Relaxed structures: IrTe2

Films of IrTe2 were cut with (001) or (100) faces. Each has the bulk's composition, and bare surfaces. The in-plane lattice was held at the bulk's, and all atoms relaxed.

IrTe2 (C2/m), relaxed in PBEsol (VASP):
{"group": "C2/m", "cell": {"a": 19.963, "b": 4.021, "c": 5.29, "beta": 90.72}, "sites": [["Ir", "2c", 0, 0, 0.5], ["Ir", "4i", 0.1597, 0.5, 0.9999], ["Te", "4i", 0.0446, 0.5, 0.2232], ["Te", "4i", 0.1213, 0, 0.713], ["Te", "4i", 0.2202, 0, 0.2439]]}

IrTe2 (C2/m), relaxed in PBE (SIESTA):
{"group": "C2/m", "cell": {"a": 20.259, "b": 4.078, "c": 5.525, "beta": 90.05}, "sites": [["Ir", "2c", 0, 0, 0.5], ["Ir", "4i", 0.159, 0.5, 0.9947], ["Te", "4i", 0.0438, 0.5, 0.2204], ["Te", "4i", 0.1215, 0, 0.7107], ["Te", "4i", 0.2183, 0, 0.239]]}

The (001) surface of IrTe2 (C2/m), 8.8 Å film, relaxed in PBEsol (VASP):
15
Lattice="4.0206 0 0 -2.0103 9.9815 0 0 0 20.8694" pbc="T T F"
Te 2.01 5.438 6.598
Te 0 8.917 6.662
Ir 2.01 3.171 7.901
Ir 0 6.674 7.928
Te 2.01 0.748 8.875
Te 0 4.19 9.005
Te 2.01 7.477 9.362
Ir 2.01 9.882 10.435
Te 0 2.306 11.508
Te 2.01 5.593 11.864
Te 0 9.035 11.994
Ir 2.01 3.109 12.942
Ir 0 6.611 12.969
Te 2.01 0.866 14.207
Te 0 4.344 14.272

The (001) surface of IrTe2 (C2/m), 8.8 Å film, relaxed in PBE (SIESTA):
15
Lattice="4.0787 0 0 -2.0393 10.1309 0 0 0 20.8694" pbc="T T F"
Te 2.039 5.528 6.431
Te 0 9.053 6.532
Ir 2.039 3.204 7.779
Ir 0 6.773 7.832
Te 2.039 0.749 8.818
Te 0 4.23 8.932
Te 2.039 7.565 9.333
Ir 2.039 10.03 10.435
Te 0 2.364 11.536
Te 2.039 5.699 11.937
Te 0 9.18 12.051
Ir 2.039 3.156 13.037
Ir 0 6.725 13.09
Te 2.039 0.876 14.337
Te 0 4.401 14.438

The (100) surface of IrTe2 (C2/m), 10.0 Å film, relaxed in PBEsol (VASP):
9
Lattice="4.0206 0 0 0 5.2897 0 0 0 21.7909" pbc="T T F"
Te 2.01 1.354 6.669
Ir 0 0.113 7.809
Te 2.01 3.849 8.415
Te 0 1.292 10.041
Ir 2.01 2.77 10.895
Te 0 4.248 11.75
Te 2.01 1.691 13.376
Ir 0 0.138 13.982
Te 2.01 4.186 15.122

The (100) surface of IrTe2 (C2/m), 10.0 Å film, relaxed in PBE (SIESTA):
9
Lattice="4.0787 0 0 0 5.5234 0 0 0 21.7909" pbc="T T F"
Te 2.039 1.413 6.593
Ir 0 0.134 7.76
Te 2.039 4.023 8.375
Te 0 1.346 10.038
Ir 2.039 2.892 10.895
Te 0 4.439 11.753
Te 2.039 1.761 13.416
Ir 0 0.128 14.031
Te 2.039 4.372 15.198
